Relaxed structures: Fe5GaAl2

One point defect at a time was put into Fe5GaAl2: Fe vacancy (next to 4 Al, 2 Fe and 2 Ga); Al-on-Ga antisite. The perfect cell has 32 atoms. Its lattice was held, and the atoms relaxed.

A neutral Fe vacancy (next to 4 Al, 2 Fe and 2 Ga) in Fe5GaAl2 (I4/mmm), 32-atom cell, spin-polarized, relaxed in PBEsol (our DFT code):
{"group": "C2/m", "cell": {"a": 13.815, "b": 7.974, "c": 7.974, "beta": 125.25}, "sites": [["Al", "8j", 0.1214, 0.2401, 0.122], ["Al", "8j", 0.127, 0.2454, 0.6272], ["Fe", "2b", 0, 0.5, 0], ["Fe", "2c", 0, 0, 0.5], ["Fe", "2d", 0, 0.5, 0.5], ["Fe", "4e", 0.25, 0.25, 0], ["Fe", "4f", 0.25, 0.25, 0.5], ["Fe", "4i", 0.1237, 0, 0.3715], ["Fe", "4i", 0.1254, 0.5, 0.8762], ["Fe", "4i", 0.2441, 0.5, 0.7447], ["Fe", "4i", 0.247, 0.5, 0.2434], ["Fe", "8j", 0.0004, 0.2555, 0.2557], ["Ga", "4i", 0.119, 0, 0.8786], ["Ga", "4i", 0.1274, 0.5, 0.3743]]}

A neutral Fe vacancy (next to 4 Al, 2 Fe and 2 Ga) in Fe5GaAl2 (I4/mmm), 32-atom cell, spin-polarized, relaxed in r2SCAN (VASP) (doubtful):
{"group": "C2/m", "cell": {"a": 13.802, "b": 8.62, "c": 8.62, "beta": 128.65}, "sites": [["Al", "8j", 0.1231, 0.2357, 0.6221], ["Al", "8j", 0.1249, 0.2473, 0.1269], ["Fe", "2a", 0, 0, 0], ["Fe", "2b", 0, 0.5, 0], ["Fe", "2d", 0, 0.5, 0.5], ["Fe", "4e", 0.25, 0.25, 0], ["Fe", "4f", 0.25, 0.25, 0.5], ["Fe", "4i", 0.1249, 0.5, 0.8752], ["Fe", "4i", 0.1274, 0, 0.3739], ["Fe", "4i", 0.2349, 0.5, 0.2369], ["Fe", "4i", 0.2475, 0.5, 0.7531], ["Fe", "8j", 0.0011, 0.2508, 0.7518], ["Ga", "4i", 0.1203, 0, 0.8551], ["Ga", "4i", 0.1232, 0.5, 0.3772]]}

A neutral Al-on-Ga antisite in Fe5GaAl2 (I4/mmm), 32-atom cell, spin-polarized, relaxed in PBEsol (our DFT code):
{"group": "I4/mmm", "cell": {"a": 7.974, "c": 11.282}, "sites": [["Al", "2b", 0, 0, 0.5], ["Al", "8f", 0.25, 0.25, 0.25], ["Al", "8h", 0.2477, 0.2477, 0.5], ["Fe", "4c", 0, 0.5, 0], ["Fe", "4e", 0, 0, 0.2502], ["Fe", "16n", 0, 0.2497, 0.1243], ["Fe", "16n", 0, 0.2503, 0.3741], ["Ga", "2a", 0, 0, 0], ["Ga", "4d", 0, 0.5, 0.25]]}

A neutral Al-on-Ga antisite in Fe5GaAl2 (I4/mmm), 32-atom cell, spin-polarized, relaxed in r2SCAN (VASP) (doubtful):
{"group": "I4/mmm", "cell": {"a": 8.62, "c": 10.78}, "sites": [["Al", "2a", 0, 0, 0], ["Al", "8f", 0.25, 0.25, 0.25], ["Al", "8h", 0.2483, 0.2483, 0], ["Fe", "4c", 0, 0.5, 0], ["Fe", "4e", 0, 0, 0.249], ["Fe", "16n", 0, 0.2499, 0.3755], ["Fe", "16n", 0, 0.2506, 0.1256], ["Ga", "2b", 0, 0, 0.5], ["Ga", "4d", 0, 0.5, 0.25]]}
